Relaxed structures: MoSTe

A second layer was laid on a sheet of MoSTe, in different stackings. The atoms and the in-plane lattice relaxed, and the threefold axis kept the layers from sliding.

A sheet of MoSTe, two layers, turned 180°, S over Mo, relaxed in PBE+D3(BJ) (GPAW):
6
Lattice="3.317 0 0 -1.6585 2.8726 0 0 0 22.7772" pbc="T T F"
S 0 0 6.476
Mo 0 1.915 7.958
Te 0 0 9.868
S 0 1.915 12.911
Mo 0 0 14.394
Te 0 1.915 16.301

A sheet of MoSTe, two layers, turned 180°, S over a hollow, relaxed in PBE+D3(BJ) (GPAW):
6
Lattice="3.3222 0 0 -1.6611 2.8771 0 0 0 22.7772" pbc="T T F"
S 0 0 6.45
Mo 0 1.918 7.932
Te 0 0 9.835
S 1.661 0.959 12.943
Mo 0 1.918 14.42
Te 1.661 0.959 16.327
